Relaxed structures: Ge

The amount of P in Ge was varied, by putting it in place of one Ge atom in cells of 54, 32 and 16 atoms. In each cell the atoms and the lattice relaxed.

P substituting for Ge in Ge (Fd-3m), 1.85% P, relaxed in PBE:
{"group": "F-43m", "cell": {"a": 17.304}, "sites": [["Ge", "4b", 0, 0, 0.5], ["Ge", "16e", 0.0832, 0.0832, 0.4168], ["Ge", "16e", 0.0834, 0.0834, 0.0834], ["Ge", "16e", 0.1667, 0.1667, 0.1667], ["Ge", "16e", 0.1675, 0.1675, 0.8325], ["Ge", "24f", 0, 0, 0.1663], ["Ge", "24g", 0.0835, 0.25, 0.25], ["Ge", "48h", 0.0005, 0.1666, 0.3334], ["Ge", "48h", 0.0835, 0.0835, 0.749], ["P", "4d", 0.25, 0.25, 0.75]]}

P substituting for Ge in Ge (Fd-3m), 3.12% P, relaxed in PBE:
{"group": "I-43m", "cell": {"a": 11.535}, "sites": [["Ge", "6b", 0, 0, 0.5], ["Ge", "8c", 0.1233, 0.1233, 0.8767], ["Ge", "24g", 0.0021, 0.2492, 0.2492], ["Ge", "24g", 0.1243, 0.3741, 0.6259], ["P", "2a", 0, 0, 0]]}

P substituting for Ge in Ge (Fd-3m), 6.25% P, relaxed in PBE:
{"group": "F-43m", "cell": {"a": 11.532}, "sites": [["Ge", "4c", 0.25, 0.25, 0.25], ["Ge", "16e", 0.1252, 0.1252, 0.8748], ["Ge", "16e", 0.1254, 0.1254, 0.3746], ["Ge", "24f", 0, 0, 0.2523], ["P", "4d", 0.25, 0.25, 0.75]]}
